Relaxed structures: Y2CuO4

Hydrostatic pressure was applied to Y2CuO4. The atoms and the lattice relaxed at each pressure.

Y2CuO4 (I4/mmm), at 2 GPa, relaxed in PBEsol (Quantum ESPRESSO):
{"group": "I4/mmm", "cell": {"a": 3.813, "c": 11.484}, "sites": [["Cu", "2a", 0, 0, 0], ["O", "4c", 0, 0.5, 0], ["O", "4d", 0, 0.5, 0.25], ["Y", "4e", 0, 0, 0.3489]]}

Y2CuO4 (I4/mmm), at 4 GPa, relaxed in PBEsol (Quantum ESPRESSO):
{"group": "I4/mmm", "cell": {"a": 3.801, "c": 11.418}, "sites": [["Cu", "2a", 0, 0, 0], ["O", "4c", 0, 0.5, 0], ["O", "4d", 0, 0.5, 0.25], ["Y", "4e", 0, 0, 0.3492]]}

Y2CuO4 (I4/mmm), at 6 GPa, relaxed in PBEsol (Quantum ESPRESSO):
{"group": "I4/mmm", "cell": {"a": 3.791, "c": 11.36}, "sites": [["Cu", "2a", 0, 0, 0], ["O", "4c", 0, 0.5, 0], ["O", "4d", 0, 0.5, 0.25], ["Y", "4e", 0, 0, 0.3495]]}

Y2CuO4 (I4/mmm), at 8 GPa, relaxed in PBEsol (Quantum ESPRESSO):
{"group": "I4/mmm", "cell": {"a": 3.78, "c": 11.297}, "sites": [["Cu", "2a", 0, 0, 0], ["O", "4c", 0, 0.5, 0], ["O", "4d", 0, 0.5, 0.25], ["Y", "4e", 0, 0, 0.3497]]}
